Relaxed structures: YS2

Films of YS2 with (010) faces were cut to different thicknesses. Each has the bulk's composition, and bare surfaces. The in-plane lattice was held at the bulk's, and all atoms relaxed.

The (010) surface of YS2 (C2/m), 4.3 Å film, relaxed in HSE06:
12
Lattice="7.283 0.0115 0 -0.8585 8.7537 0 0 0 15.128" pbc="T T F"
S 3.301 0.999 6.167
S 3.124 7.767 6.167
S 0.727 3.226 6.432
S 5.698 5.54 6.432
Y 5.351 2.896 6.959
Y 1.074 5.869 6.959
Y 1.503 1.493 8.169
Y 4.921 7.273 8.169
S 6.127 1.163 8.696
S 0.298 7.602 8.696
S 3.553 3.39 8.961
S 2.871 5.375 8.961

The (010) surface of YS2 (C2/m), 4.3 Å film, relaxed in PBEsol:
12
Lattice="7.1719 -0.0001 0 -0.8592 8.7028 0 0 0 15.128" pbc="T T F"
S 3.211 0.99 6.168
S 3.102 7.713 6.168
S 0.737 3.214 6.44
S 5.575 5.489 6.44
Y 5.252 2.852 6.934
Y 1.061 5.851 6.934
Y 1.49 1.5 8.194
Y 4.822 7.203 8.194
S 6.005 1.137 8.688
S 0.308 7.566 8.688
S 3.531 3.361 8.96
S 2.781 5.342 8.96

The (010) surface of YS2 (C2/m), 4.3 Å film, relaxed in r2SCAN:
12
Lattice="7.3203 0.0106 0 -0.864 8.7955 0 0 0 15.128" pbc="T T F"
S 3.315 1.003 6.175
S 3.141 7.803 6.175
S 0.733 3.245 6.438
S 5.723 5.561 6.438
Y 5.376 2.905 6.955
Y 1.08 5.901 6.955
Y 1.512 1.503 8.173
Y 4.944 7.303 8.173
S 6.155 1.164 8.69
S 0.301 7.643 8.69
S 3.573 3.405 8.953
S 2.883 5.401 8.953

The (010) surface of YS2 (C2/m), 6.4 Å film, relaxed in HSE06:
18
Lattice="7.283 0.0115 0 -0.8585 8.7537 0 0 0 17.2561" pbc="T T F"
S 3.307 0.998 6.384
S 3.117 7.767 6.384
S 0.839 3.231 6.501
S 5.586 5.534 6.501
Y 5.498 2.892 6.674
Y 0.926 5.873 6.674
S 6.147 1.214 8.628
Y 1.599 1.577 8.628
S 3.639 3.45 8.628
S 2.786 5.315 8.628
Y 4.825 7.189 8.628
S 0.277 7.552 8.628
Y 5.498 2.892 10.582
Y 0.926 5.873 10.582
S 0.839 3.231 10.755
S 5.586 5.534 10.755
S 3.307 0.998 10.872
S 3.117 7.767 10.872

The (010) surface of YS2 (C2/m), 6.4 Å film, relaxed in PBEsol:
18
Lattice="7.1719 -0.0001 0 -0.8592 8.7028 0 0 0 17.2561" pbc="T T F"
S 3.224 0.991 6.399
S 3.089 7.712 6.399
S 0.843 3.217 6.526
S 5.47 5.486 6.526
Y 5.395 2.856 6.681
Y 0.918 5.846 6.681
S 6.02 1.185 8.628
Y 1.556 1.562 8.628
S 3.581 3.407 8.628
S 2.732 5.295 8.628
Y 4.756 7.141 8.628
S 0.293 7.518 8.628
Y 5.395 2.856 10.575
Y 0.918 5.846 10.575
S 0.843 3.217 10.73
S 5.47 5.486 10.73
S 3.224 0.991 10.857
S 3.089 7.712 10.857

The (010) surface of YS2 (C2/m), 6.4 Å film, relaxed in r2SCAN:
18
Lattice="7.3203 0.0106 0 -0.864 8.7955 0 0 0 17.2561" pbc="T T F"
S 3.322 1.002 6.389
S 3.134 7.804 6.389
S 0.839 3.251 6.507
S 5.618 5.555 6.507
Y 5.522 2.903 6.675
Y 0.934 5.903 6.675
S 6.18 1.214 8.628
Y 1.604 1.584 8.628
S 3.653 3.462 8.628
S 2.803 5.345 8.628
Y 4.852 7.222 8.628
S 0.277 7.592 8.628
Y 5.522 2.903 10.581
Y 0.934 5.903 10.581
S 0.839 3.251 10.749
S 5.618 5.555 10.749
S 3.322 1.002 10.867
S 3.134 7.804 10.867

The (010) surface of YS2 (C2/m), 8.5 Å film, relaxed in HSE06:
24
Lattice="7.283 0.0115 0 -0.8585 8.7537 0 0 0 19.3841" pbc="T T F"
S 3.293 0.995 6.289
S 3.132 7.77 6.289
S 0.797 3.226 6.449
S 5.628 5.539 6.449
Y 5.444 2.887 6.77
Y 0.98 5.878 6.77
Y 1.514 1.56 8.428
Y 4.911 7.205 8.428
S 6.083 1.209 8.693
S 3.624 3.441 8.746
S 2.801 5.324 8.746
S 0.341 7.557 8.693
S 3.23 0.947 10.638
S 3.195 7.818 10.638
S 0.77 3.18 10.692
S 5.654 5.585 10.692
Y 5.34 2.828 10.956
Y 1.084 5.937 10.956
Y 1.41 1.501 12.614
Y 5.015 7.264 12.614
S 6.057 1.163 12.936
S 0.367 7.603 12.936
S 3.561 3.393 13.095
S 2.863 5.372 13.095

The (010) surface of YS2 (C2/m), 8.5 Å film, relaxed in PBEsol:
24
Lattice="7.1719 -0.0001 0 -0.8592 8.7028 0 0 0 19.3841" pbc="T T F"
S 3.206 0.987 6.313
S 3.106 7.716 6.313
S 0.802 3.216 6.479
S 5.511 5.486 6.479
Y 5.34 2.849 6.783
Y 0.973 5.854 6.783
Y 1.477 1.548 8.448
Y 4.835 7.155 8.448
S 5.962 1.183 8.706
S 0.351 7.519 8.706
S 3.569 3.402 8.763
S 2.743 5.301 8.763
S 3.173 0.95 10.622
S 3.14 7.753 10.622
S 0.781 3.168 10.678
S 5.532 5.535 10.678
Y 5.265 2.803 10.937
Y 1.048 5.9 10.937
Y 1.402 1.503 12.602
Y 4.91 7.2 12.602
S 5.94 1.135 12.905
S 0.372 7.568 12.905
S 3.536 3.365 13.072
S 2.777 5.338 13.072

The (010) surface of YS2 (C2/m), 8.5 Å film, relaxed in r2SCAN:
24
Lattice="7.3203 0.0106 0 -0.864 8.7955 0 0 0 19.3841" pbc="T T F"
S 3.308 0.999 6.301
S 3.148 7.807 6.301
S 0.799 3.247 6.458
S 5.657 5.559 6.458
Y 5.47 2.897 6.774
Y 0.986 5.909 6.774
Y 1.52 1.569 8.434
Y 4.937 7.237 8.434
S 6.118 1.208 8.692
S 3.638 3.455 8.746
S 2.818 5.351 8.746
S 0.338 7.598 8.692
S 3.25 0.953 10.639
S 3.206 7.853 10.639
S 0.77 3.2 10.692
S 5.686 5.606 10.692
Y 5.369 2.84 10.95
Y 1.088 5.967 10.95
Y 1.418 1.512 12.61
Y 5.038 7.295 12.61
S 6.089 1.161 12.926
S 0.367 7.645 12.926
S 3.58 3.409 13.083
S 2.876 5.397 13.083
